Computed properties of GeHfO4 (C2221)

GeHfO4 was derived from GeSiO4 (C2221; itself made from SiO2 by substitution) by replacing Si by Hf.

Our DFT code relaxed the cell in HSE06, with our DFT code's soft PAW datasets, plane waves to 420 eV, Gaussian smearing of 0.02 eV. A copy was also relaxed with r2SCAN (our DFT code) and the machine-learned potential SevenNet-l3i5.

Computing times, on virtual CPUs of a shared AMD EPYC server
Method | k-points | One run
HSE06 (our DFT code) | 5×5×4 | 93 s on 6 CPUs
HSE06 (VASP) | 3×3×3 | not given
r2SCAN (our DFT code) | 5×5×4 | 1.8 min on 1 CPU
TASK (VASP) | 5×5×4 | not given
HSE03 (VASP) | 3×3×2 | not given
HSE06+BSE (VASP) | 4×4×3 | not given
SevenNet-l3i5 | n/a | under 1 s on 1 CPU
One run is the wall time to compute the 12-atom cell from scratch, at fixed geometry with those k-points, plus any analysis of its bands, orbitals and charges, which differs between methods. Semilocal runs correct the energies, forces and stresses of HSE06 (VASP) for a coarse k-mesh, and a single run's time leaves them out. The time of a method with +BSE in its name includes its semilocal bands and screening, but not the run whose gap it borrows.

An atom moved by 1.0 Å as the cell relaxed, so its bonds may not be those that it was built with.

The crystal is orthorhombic (C2221). Its primitive cell in POSCAR format:
GeHfO4
1.0
4.2254 -4.2254 0
4.2254 4.2254 0
0 0 8.4505
O Hf Ge
8 2 2
Direct
0.2499 0.9802 0.1285
0.7501 0.0198 0.6285
0.0198 0.7501 0.3715
0.507 0.25 0.8651
0.9802 0.2499 0.8715
0.25 0.507 0.1349
0.75 0.493 0.6349
0.493 0.75 0.3651
0.7531 0.7531 0.5
0.2469 0.2469 0
0.2532 0.7468 0.25
0.7468 0.2532 0.75

At 0 K, PBEsol in our DFT code finds a vibration that is very soft or unstable. Local-orbital PBEsol in the program CP2K relaxes the crystal into a higher symmetry, or very nearly so.

Property | Method and value
Band gap (eV) | HSE06 gives 6.17, r2SCAN gives 5.18
Formation energy (eV/atom) | HSE06 gives −2.533, r2SCAN gives −2.589, SevenNet-l3i5 gives −2.477
Volume per atom (Å³) | HSE06 gives 25.15, r2SCAN gives 25.15, SevenNet-l3i5 gives 25.61
Harmonic-mean electron mass (m_e) | r2SCAN gives 0.686

In HSE06 the gap is direct; the valence edge is mainly O p; the conduction edge is mainly O s and Hf s. mBJ in the program VASP has no result, as it failed a test of convergence. Excitons were added by the Bethe-Salpeter equation (HSE06+BSE, in VASP), on PBEsol bands moved rigidly to the gap of HSE06. In tests, such excitons' binding energies lay up to 35% above those of published calculations. The ions are held still. In a polar crystal their screening weakens the real binding, at times severalfold if it is well under 1 eV. The equation's k-mesh and limited bands can put its refractive index 5% off, or 10% near the absorption edge. HSE06's gap is often 1 to 3 eV too narrow in a wide-gap crystal, and about 1 eV in a thin film, which puts the excitons too low by as much, and an index up to 15% too high. In HSE06+BSE, the lowest direct exciton's binding energy is 1.38 eV and the mean refractive index at 589 nm is 1.63. The binding energy counts from the smallest direct gap, and that exciton is dark or weak.

A sample of this composition has been made, with a cell that fits I41/a (quoted by Shwetha et al., 2014).